Relaxed structures: Li2NbBiO6

Biaxial strain was applied to Li2NbBiO6 in the (11-20) plane. Positive strain is tensile. Indices refer to the conventional cell of the ordered crystal (R-3). The atoms and the rest of the lattice relaxed, so that the only stress is the imposed one.

Li2NbBiO6 (R-3), -1% biaxial strain in the (11-20) plane, relaxed in PBEsol:
{"group": "P-1", "cell": {"a": 5.177, "b": 5.18, "c": 5.58, "alpha": 62.66, "beta": 62.56, "gamma": 60.83}, "sites": [["Bi", "1h", 0.5, 0.5, 0.5], ["Li", "2i", 0.2856, 0.2834, 0.1478], ["Nb", "1a", 0, 0, 0], ["O", "2i", 0.1074, 0.7465, 0.768], ["O", "2i", 0.2515, 0.6238, 0.231], ["O", "2i", 0.3792, 0.1061, 0.7683]]}

Li2NbBiO6 (R-3), -2% biaxial strain in the (11-20) plane, relaxed in PBEsol:
{"group": "P-1", "cell": {"a": 5.146, "b": 5.152, "c": 5.524, "alpha": 62.85, "beta": 62.63, "gamma": 61.69}, "sites": [["Bi", "1h", 0.5, 0.5, 0.5], ["Li", "2i", 0.2858, 0.281, 0.1524], ["Nb", "1a", 0, 0, 0], ["O", "2i", 0.1064, 0.7469, 0.7664], ["O", "2i", 0.2493, 0.6237, 0.2314], ["O", "2i", 0.3824, 0.104, 0.767]]}

Li2NbBiO6 (R-3), -3% biaxial strain in the (11-20) plane, relaxed in PBEsol:
{"group": "P-1", "cell": {"a": 5.115, "b": 5.125, "c": 5.468, "alpha": 63.05, "beta": 62.7, "gamma": 62.57}, "sites": [["Bi", "1h", 0.5, 0.5, 0.5], ["Li", "2i", 0.2861, 0.2784, 0.1572], ["Nb", "1a", 0, 0, 0], ["O", "2i", 0.1053, 0.7472, 0.7648], ["O", "2i", 0.2471, 0.6237, 0.2317], ["O", "2i", 0.3857, 0.1019, 0.7655]]}

Li2NbBiO6 (R-3), -3% biaxial strain in the (11-20) plane, other dimensions held, relaxed in PBEsol:
{"group": "P-1", "cell": {"a": 5.092, "b": 5.092, "c": 5.468, "alpha": 62.71, "beta": 62.71, "gamma": 61.52}, "sites": [["Bi", "1h", 0.5, 0.5, 0.5], ["Li", "2i", 0.2871, 0.2832, 0.1457], ["Nb", "1a", 0, 0, 0], ["O", "2i", 0.1027, 0.7471, 0.7653], ["O", "2i", 0.2488, 0.6178, 0.2331], ["O", "2i", 0.387, 0.0996, 0.7669]]}
